Relaxed structures: Ge6SSeTe4

The amount of Sn in Ge6SSeTe4 was varied, by putting it in place of one Ge atom (site 3 of 6) in cells of 48 and 12 atoms. In each cell the atoms and the lattice relaxed.

Ge6SSeTe4 (P3m1), relaxed in vdW-DF-cx (VASP):
{"group": "P3m1", "cell": {"a": 4.096, "c": 20.504}, "sites": [["Ge", "1a", 0, 0, 0.5119], ["Ge", "1a", 0, 0, 0.9844], ["Ge", "1b", "1/3", "2/3", 0.1607], ["Ge", "1b", "1/3", "2/3", 0.6669], ["Ge", "1c", "2/3", "1/3", 0.3364], ["Ge", "1c", "2/3", "1/3", 0.8432], ["S", "1b", "1/3", "2/3", 0.9001], ["Se", "1c", "2/3", "1/3", 0.5767], ["Te", "1a", 0, 0, 0.2376], ["Te", "1a", 0, 0, 0.7442], ["Te", "1b", "1/3", "2/3", 0.4133], ["Te", "1c", "2/3", "1/3", 0.0616]]}

Ge6SSeTe4 (P3m1), relaxed in LDA (CP2K):
{"group": "P3m1", "cell": {"a": 4.039, "c": 20.41}, "sites": [["Ge", "1a", 0, 0, 0.5133], ["Ge", "1a", 0, 0, 0.985], ["Ge", "1b", "1/3", "2/3", 0.1618], ["Ge", "1b", "1/3", "2/3", 0.6679], ["Ge", "1c", "2/3", "1/3", 0.3377], ["Ge", "1c", "2/3", "1/3", 0.8443], ["S", "1b", "1/3", "2/3", 0.8991], ["Se", "1c", "2/3", "1/3", 0.5759], ["Te", "1a", 0, 0, 0.2365], ["Te", "1a", 0, 0, 0.7431], ["Te", "1b", "1/3", "2/3", 0.4125], ["Te", "1c", "2/3", "1/3", 0.0601]]}

Sn substituting for Ge (site 3 of 6) in Ge6SSeTe4 (P3m1), 4.17% Sn, relaxed in r2SCAN+rVV10 (our DFT code):
{"group": "P3m1", "cell": {"a": 8.157, "c": 21.341}, "sites": [["Ge", "1a", 0, 0, 0.8446], ["Ge", "1b", "1/3", "2/3", 0.1593], ["Ge", "1b", "1/3", "2/3", 0.6708], ["Ge", "1c", "2/3", "1/3", 0.5153], ["Ge", "1c", "2/3", "1/3", 0.9878], ["Ge", "3d", 0.0004, 0.5002, 0.8447], ["Ge", "3d", 0.1662, 0.3323, 0.9886], ["Ge", "3d", 0.1673, 0.3346, 0.5154], ["Ge", "3d", 0.3332, 0.1666, 0.6712], ["Ge", "3d", 0.3353, 0.1677, 0.1639], ["Ge", "3d", 0.5011, 0.0023, 0.3423], ["S", "1b", "1/3", "2/3", 0.8956], ["S", "3d", 0.3336, 0.1668, 0.8955], ["Se", "1a", 0, 0, 0.5732], ["Se", "3d", 0.0024, 0.5012, 0.5736], ["Sn", "1a", 0, 0, 0.3342], ["Te", "1a", 0, 0, 0.0595], ["Te", "1b", "1/3", "2/3", 0.4113], ["Te", "1c", "2/3", "1/3", 0.235], ["Te", "1c", "2/3", "1/3", 0.7413], ["Te", "3d", 0.1666, 0.3332, 0.7412], ["Te", "3d", 0.1694, 0.3389, 0.2316], ["Te", "3d", 0.3413, 0.1707, 0.4136], ["Te", "3d", 0.5003, 0.0005, 0.0584]]}

Sn substituting for Ge (site 3 of 6) in Ge6SSeTe4 (P3m1), 4.17% Sn, relaxed in rVV10 (our DFT code):
{"group": "P3m1", "cell": {"a": 8.35, "c": 21.863}, "sites": [["Ge", "1a", 0, 0, 0.8454], ["Ge", "1b", "1/3", "2/3", 0.1597], ["Ge", "1b", "1/3", "2/3", 0.6707], ["Ge", "1c", "2/3", "1/3", 0.516], ["Ge", "1c", "2/3", "1/3", 0.9876], ["Ge", "3d", 0.0003, 0.5002, 0.8455], ["Ge", "3d", 0.1663, 0.3325, 0.9885], ["Ge", "3d", 0.1673, 0.3346, 0.516], ["Ge", "3d", 0.3332, 0.1666, 0.671], ["Ge", "3d", 0.335, 0.1675, 0.1639], ["Ge", "3d", 0.5011, 0.0022, 0.3417], ["S", "1b", "1/3", "2/3", 0.8962], ["S", "3d", 0.3338, 0.1669, 0.8961], ["Se", "1a", 0, 0, 0.5736], ["Se", "3d", 0.0023, 0.5011, 0.5742], ["Sn", "1a", 0, 0, 0.3345], ["Te", "1a", 0, 0, 0.059], ["Te", "1b", "1/3", "2/3", 0.4102], ["Te", "1c", "2/3", "1/3", 0.2344], ["Te", "1c", "2/3", "1/3", 0.7407], ["Te", "3d", 0.1666, 0.3331, 0.7408], ["Te", "3d", 0.1694, 0.3389, 0.2315], ["Te", "3d", 0.3416, 0.1708, 0.4128], ["Te", "3d", 0.5003, 0.0006, 0.0581]]}

Sn substituting for Ge (site 3 of 6) in Ge6SSeTe4 (P3m1), 4.17% Sn, relaxed in vdW-DF-cx (VASP):
{"group": "P3m1", "cell": {"a": 8.208, "c": 20.672}, "sites": [["Ge", "1a", 0, 0, 0.8436], ["Ge", "1b", "1/3", "2/3", 0.1549], ["Ge", "1b", "1/3", "2/3", 0.668], ["Ge", "1c", "2/3", "1/3", 0.5146], ["Ge", "1c", "2/3", "1/3", 0.9827], ["Ge", "3d", 0.0008, 0.5004, 0.8437], ["Ge", "3d", 0.1662, 0.3324, 0.9844], ["Ge", "3d", 0.1673, 0.3346, 0.5142], ["Ge", "3d", 0.3332, 0.1666, 0.6685], ["Ge", "3d", 0.3347, 0.1674, 0.1608], ["Ge", "3d", 0.5008, 0.0015, 0.3387], ["S", "1b", "1/3", "2/3", 0.8994], ["S", "3d", 0.3339, 0.1669, 0.899], ["Se", "1a", 0, 0, 0.5767], ["Se", "3d", 0.0029, 0.5015, 0.5775], ["Sn", "1a", 0, 0, 0.3328], ["Te", "1a", 0, 0, 0.0608], ["Te", "1b", "1/3", "2/3", 0.4133], ["Te", "1c", "2/3", "1/3", 0.2371], ["Te", "1c", "2/3", "1/3", 0.7441], ["Te", "3d", 0.1665, 0.3331, 0.744], ["Te", "3d", 0.1705, 0.3411, 0.2338], ["Te", "3d", 0.3419, 0.171, 0.4161], ["Te", "3d", 0.5008, 0.0015, 0.0594]]}

Sn substituting for Ge (site 3 of 6) in Ge6SSeTe4 (P3m1), 4.17% Sn, relaxed in LDA (CP2K):
{"group": "P3m1", "cell": {"a": 8.096, "c": 20.577}, "sites": [["Ge", "1a", 0, 0, 0.8446], ["Ge", "1b", "1/3", "2/3", 0.1565], ["Ge", "1b", "1/3", "2/3", 0.6691], ["Ge", "1c", "2/3", "1/3", 0.5162], ["Ge", "1c", "2/3", "1/3", 0.9836], ["Ge", "3d", 0.0006, 0.5003, 0.8446], ["Ge", "3d", 0.1663, 0.3325, 0.9848], ["Ge", "3d", 0.1672, 0.3344, 0.5155], ["Ge", "3d", 0.3332, 0.1666, 0.6695], ["Ge", "3d", 0.3347, 0.1674, 0.1614], ["Ge", "3d", 0.5008, 0.0015, 0.34], ["S", "1b", "1/3", "2/3", 0.8983], ["S", "3d", 0.3337, 0.1669, 0.898], ["Se", "1a", 0, 0, 0.5761], ["Se", "3d", 0.0027, 0.5013, 0.5768], ["Sn", "1a", 0, 0, 0.3343], ["Te", "1a", 0, 0, 0.059], ["Te", "1b", "1/3", "2/3", 0.4126], ["Te", "1c", "2/3", "1/3", 0.2357], ["Te", "1c", "2/3", "1/3", 0.7431], ["Te", "3d", 0.1666, 0.3331, 0.7431], ["Te", "3d", 0.1699, 0.3399, 0.2327], ["Te", "3d", 0.3418, 0.1709, 0.4153], ["Te", "3d", 0.5005, 0.001, 0.0579]]}

Sn substituting for Ge (site 3 of 6) in Ge6SSeTe4 (P3m1), 16.7% Sn, relaxed in r2SCAN+rVV10 (our DFT code):
12
Lattice="4.1085 0 0 -2.0542 3.558 0 0 0 21.3598" pbc="T T T"
Te 2.054 1.186 1.172
Ge 0 2.372 3.324
Te 0 0 4.817
Sn 2.054 1.186 7.254
Te 0 2.372 9.018
Ge 0 0 11.122
Se 2.054 1.186 12.367
Ge 0 2.372 14.371
Te 0 0 15.874
Ge 2.054 1.186 18.027
S 0 2.372 19.118
Ge 0 0 21.028

Sn substituting for Ge (site 3 of 6) in Ge6SSeTe4 (P3m1), 16.7% Sn, relaxed in rVV10 (our DFT code):
12
Lattice="4.2052 0 0 -2.1026 3.6418 0 0 0 21.9143" pbc="T T T"
Te 2.103 1.214 1.207
Ge 0 2.428 3.432
Te 0 0 4.953
Sn 2.103 1.214 7.429
Te 0 2.428 9.212
Ge 0 0 11.407
Se 2.103 1.214 12.68
Ge 0 2.428 14.741
Te 0 0 16.272
Ge 2.103 1.214 18.515
S 0 2.428 19.626
Ge 0 0 21.587

Sn substituting for Ge (site 3 of 6) in Ge6SSeTe4 (P3m1), 16.7% Sn, relaxed in vdW-DF-cx (VASP):
12
Lattice="4.1342 0 0 -2.0671 3.5803 0 0 0 20.6508" pbc="T T T"
Te 2.067 1.193 1.167
Ge 0 2.387 3.136
Te 0 0 4.715
Sn 2.067 1.193 6.934
Te 0 2.387 8.776
Ge 0 0 10.715
Se 2.067 1.193 12.047
Ge 0 2.387 13.828
Te 0 0 15.417
Ge 2.067 1.193 17.394
S 0 2.387 18.573
Ge 0 0 20.227

Sn substituting for Ge (site 3 of 6) in Ge6SSeTe4 (P3m1), 16.7% Sn, relaxed in LDA (CP2K):
12
Lattice="4.0769 0 0 -2.0384 3.5307 0 0 0 20.5886" pbc="T T T"
Te 2.038 1.177 1.128
Ge 0 2.354 3.152
Te 0 0 4.671
Sn 2.038 1.177 6.956
Te 0 2.354 8.732
Ge 0 0 10.715
Se 2.038 1.177 11.987
Ge 0 2.354 13.811
Te 0 0 15.343
Ge 2.038 1.177 17.366
S 0 2.354 18.484
Ge 0 0 20.185
